Rb5NaC2O6F2 (Pm)

This crystal was derived from Tl3CO3F (P21/m) by replacing 83.3% of the Tl by Rb in an ordered pattern, then replacing Tl by Na.

How was it computed?
Structure relaxed by r2SCAN in a DFT program. Relaxed separately: the hybrid HSE06 and PBEsol.

Computing times, on virtual CPUs of a shared Intel Xeon server
Method | k-points | One run
r2SCAN | 4×4×4 | 3 min on 1 CPU
PBEsol | 4×4×4 | 92 s on 1 CPU
HSE06 | 3×3×3 | 1.9 min on 2 CPUs
HISS+SOC | 3×3×3 | 3.5 min on 12 CPUs
One run is the wall time to compute the 16-atom cell from scratch, at fixed geometry with those k-points, plus any analysis of its bands, orbitals and charges, which differs between methods. Semilocal runs correct the energies, forces and stresses of HSE06 and HISS+SOC for a coarse k-mesh, and a single run's time leaves them out.

A machine-learned potential finds that this structure, once disturbed, distorts and gains at least 16 meV per atom. The formation energy's elemental references include diamond-cubic C. The HSE06 k-mesh is coarse, which can put its gap about 0.05 eV off.

Where are the atoms?
The crystal is monoclinic (Pm). Its primitive cell in fractional coordinates:
a, b, c = 7.452, 5.918, 7.524 Å; α, β, γ = 90°, 119.28°, 90°
C 0.6802 0.75 0.3376
C 0.322 0.25 0.6811
O 0.5073 0.75 0.1694
O 0.489 0.25 0.8569
O 0.6836 0.75 0.5117
O 0.3297 0.25 0.5139
O 0.8521 0.75 0.3332
O 0.1456 0.25 0.6766
F 0.0204 0.4916 0.0021
F 0.0204 0.0084 0.0021
Rb 0.1273 0.75 0.7732
Rb 0.8887 0.25 0.2294
Rb 0.2404 0.75 0.3373
Rb 0.7568 0.25 0.6531
Rb 0.6786 0.75 0.8967
Na 0.2577 0.25 0.0259

What does the calculation predict?
Property | Method and value
Band gap (eV) | r2SCAN gives 3.87, HSE06 gives 4.73, PBEsol gives 3.26
Formation energy (eV/atom) | r2SCAN gives −2.103, HSE06 gives −1.987, PBEsol gives −1.980
Volume per atom (Å³) | r2SCAN gives 18.09, HSE06 gives 18.93, PBEsol gives 18.01
Harmonic-mean electron mass (m_e) | r2SCAN gives 0.600, HSE06 gives 0.601, PBEsol gives 0.573

In r2SCAN the gap is direct; the valence edge is mainly O p.

What is known of its stability?
At 0 K, r2SCAN finds it unstable, with imaginary vibration at the zone centre (down to 89i cm⁻¹).